Crystal record: NbTa3O8 (P2/m)

This crystal was derived from NbV3O8 (P2/m; itself made from VO2 by substitution) by replacing V by Ta.

PBE: plane-wave DFT (VASP), gave the structure
SevenNet-0: machine-learned potential, relaxed for itself

Computing times, on virtual CPUs of a shared server
Method | k-points | One run
PBE (VASP) | 6×10×3 | 1.7 min on 4 CPUs
r2SCAN (VASP) | 6×10×3 | 4.2 min on 4 CPUs
SevenNet-0 | n/a | under 1 s on 1 CPU
One run is the wall time to compute the 12-atom cell from scratch, at fixed geometry with those k-points, plus any analysis of its bands, orbitals and charges, which differs between methods.

A machine-learned potential finds that this structure, once disturbed, distorts and gains at least 21 meV per atom. The density of states is a broadened average over interpolated bands, and can be 20% or more from the value at the Fermi level itself.

{"space_group": "P2/m (No. 10)", "abc_angstrom": [4.98, 2.904, 9.976], "angles": [90, 90.13, 90], "sites": [["O", "2m", 0.2858, 0, 0.1482], ["O", "2m", 0.2916, 0, 0.6421], ["O", "2n", 0.2083, 0.5, 0.3955], ["O", "2n", 0.7808, 0.5, 0.1084], ["Ta", "2n", 0.5028, 0.5, 0.2482], ["Ta", "1c", 0, 0, 0.5], ["Nb", "1a", 0, 0, 0]]}

Property | Method and value
Formation energy (eV/atom) | PBE gives −2.585
Volume per atom (Å³) | PBE gives 12.02, SevenNet-0 gives 12.06
Bulk modulus (GPa) | SevenNet-0 gives 212
Density of states within 0.4 eV of E_F (states/eV per atom) | PBE gives 0.43

It has no band gap in PBE, and the states at the Fermi level are mainly Ta d and Nb d.

At 0 K, SevenNet-0 finds it unstable, with imaginary vibration in a supercell of 48 atoms (down to 117i cm⁻¹).